Relaxed structures: HfSnS2Te2

In HfSnS2Te2, every Sn atom was replaced by V, Zr or Mo. Each began in the structure of HfSnS2Te2, and the atoms and the lattice relaxed within its symmetry.

HfSnS2Te2 (P-3m1), relaxed in vdW-DF3-opt1 (Quantum ESPRESSO):
{"group": "P-3m1", "cell": {"a": 3.797, "c": 12.335}, "sites": [["Hf", "1b", 0, 0, 0.5], ["S", "2d", "1/3", "2/3", 0.1178], ["Sn", "1a", 0, 0, 0], ["Te", "2d", "1/3", "2/3", 0.6479]]}

HfSnS2Te2 (P-3m1), relaxed in optB88-vdW (VASP):
{"group": "P-3m1", "cell": {"a": 3.837, "c": 12.591}, "sites": [["Hf", "1b", 0, 0, 0.5], ["S", "2d", "1/3", "2/3", 0.1154], ["Sn", "1a", 0, 0, 0], ["Te", "2d", "1/3", "2/3", 0.6456]]}

HfSnS2Te2 (P-3m1), relaxed in r2SCAN+rVV10 (VASP):
{"group": "P-3m1", "cell": {"a": 3.804, "c": 12.669}, "sites": [["Hf", "1b", 0, 0, 0.5], ["S", "2d", "1/3", "2/3", 0.1123], ["Sn", "1a", 0, 0, 0], ["Te", "2d", "1/3", "2/3", 0.6438]]}

HfSnS2Te2 (P-3m1), relaxed in LDA (SIESTA):
{"group": "P-3m1", "cell": {"a": 3.766, "c": 11.95}, "sites": [["Hf", "1b", 0, 0, 0.5], ["S", "2d", "1/3", "2/3", 0.1219], ["Sn", "1a", 0, 0, 0], ["Te", "2d", "1/3", "2/3", 0.6516]]}

HfVS2Te2 (P-3m1), spin-polarized, unstable to distortion according to a learned potential, relaxed in optB88-vdW (VASP):
{"group": "P-3m1", "cell": {"a": 3.626, "c": 12.221}, "sites": [["Hf", "1b", 0, 0, 0.5], ["S", "2d", "1/3", "2/3", 0.105], ["Te", "2d", "1/3", "2/3", 0.6591], ["V", "1a", 0, 0, 0]]}

HfVS2Te2 (P-3m1), spin-polarized, unstable to distortion according to a learned potential, relaxed in r2SCAN+rVV10 (VASP):
{"group": "P-3m1", "cell": {"a": 3.629, "c": 12.093}, "sites": [["Hf", "1b", 0, 0, 0.5], ["S", "2d", "1/3", "2/3", 0.1047], ["Te", "2d", "1/3", "2/3", 0.6582], ["V", "1a", 0, 0, 0]]}

HfZrS2Te2 (P-3m1), relaxed in vdW-DF3-opt1 (Quantum ESPRESSO):
{"group": "P-3m1", "cell": {"a": 3.753, "c": 12.513}, "sites": [["Hf", "1b", 0, 0, 0.5], ["S", "2d", "1/3", "2/3", 0.1132], ["Te", "2d", "1/3", "2/3", 0.6474], ["Zr", "1a", 0, 0, 0]]}

HfZrS2Te2 (P-3m1), relaxed in optB88-vdW (VASP):
{"group": "P-3m1", "cell": {"a": 3.8, "c": 12.738}, "sites": [["Hf", "1b", 0, 0, 0.5], ["S", "2d", "1/3", "2/3", 0.1106], ["Te", "2d", "1/3", "2/3", 0.6451], ["Zr", "1a", 0, 0, 0]]}

HfZrS2Te2 (P-3m1), relaxed in LDA (SIESTA):
{"group": "P-3m1", "cell": {"a": 3.699, "c": 12.217}, "sites": [["Hf", "1b", 0, 0, 0.5], ["S", "2d", "1/3", "2/3", 0.1162], ["Te", "2d", "1/3", "2/3", 0.651], ["Zr", "1a", 0, 0, 0]]}

HfMoS2Te2 (P-3m1), spin-polarized, unstable to distortion according to a learned potential, relaxed in rVV10 (our DFT code):
{"group": "P-3m1", "cell": {"a": 3.768, "c": 12.211}, "sites": [["Hf", "1b", 0, 0, 0.5], ["Mo", "1a", 0, 0, 0], ["S", "2d", "1/3", "2/3", 0.1053], ["Te", "2d", "1/3", "2/3", 0.655]]}

HfMoS2Te2 (P-3m1), spin-polarized, unstable to distortion according to a learned potential, relaxed in optB88-vdW (VASP) (doubtful):
{"group": "P-3m1", "cell": {"a": 3.584, "c": 12.551}, "sites": [["Hf", "1b", 0, 0, 0.5], ["Mo", "1a", 0, 0, 0], ["S", "2d", "1/3", "2/3", 0.1108], ["Te", "2d", "1/3", "2/3", 0.6562]]}

HfMoS2Te2 (P-3m1), spin-polarized, unstable to distortion according to a learned potential, relaxed in r2SCAN+rVV10 (VASP) (doubtful):
{"group": "P-3m1", "cell": {"a": 3.57, "c": 12.524}, "sites": [["Hf", "1b", 0, 0, 0.5], ["Mo", "1a", 0, 0, 0], ["S", "2d", "1/3", "2/3", 0.11], ["Te", "2d", "1/3", "2/3", 0.6547]]}

HfVS2Te2 (P-3m1), held on the lattice of HfSnS2Te2, spin-polarized, relaxed in rVV10 (our DFT code):
{"group": "P-3m1", "cell": {"a": 3.871, "c": 12.514}, "sites": [["Hf", "1b", 0, 0, 0.5], ["S", "2d", "1/3", "2/3", 0.0931], ["Te", "2d", "1/3", "2/3", 0.6486], ["V", "1a", 0, 0, 0]]}

HfVS2Te2 (P-3m1), held on the lattice of HfSnS2Te2, spin-polarized, relaxed in optB88-vdW (VASP):
{"group": "P-3m1", "cell": {"a": 3.836, "c": 12.586}, "sites": [["Hf", "1b", 0, 0, 0.5], ["S", "2d", "1/3", "2/3", 0.0928], ["Te", "2d", "1/3", "2/3", 0.6469], ["V", "1a", 0, 0, 0]]}

HfVS2Te2 (P-3m1), held on the lattice of HfSnS2Te2, spin-polarized, relaxed in r2SCAN+rVV10 (VASP):
{"group": "P-3m1", "cell": {"a": 3.804, "c": 12.671}, "sites": [["Hf", "1b", 0, 0, 0.5], ["S", "2d", "1/3", "2/3", 0.0915], ["Te", "2d", "1/3", "2/3", 0.6449], ["V", "1a", 0, 0, 0]]}
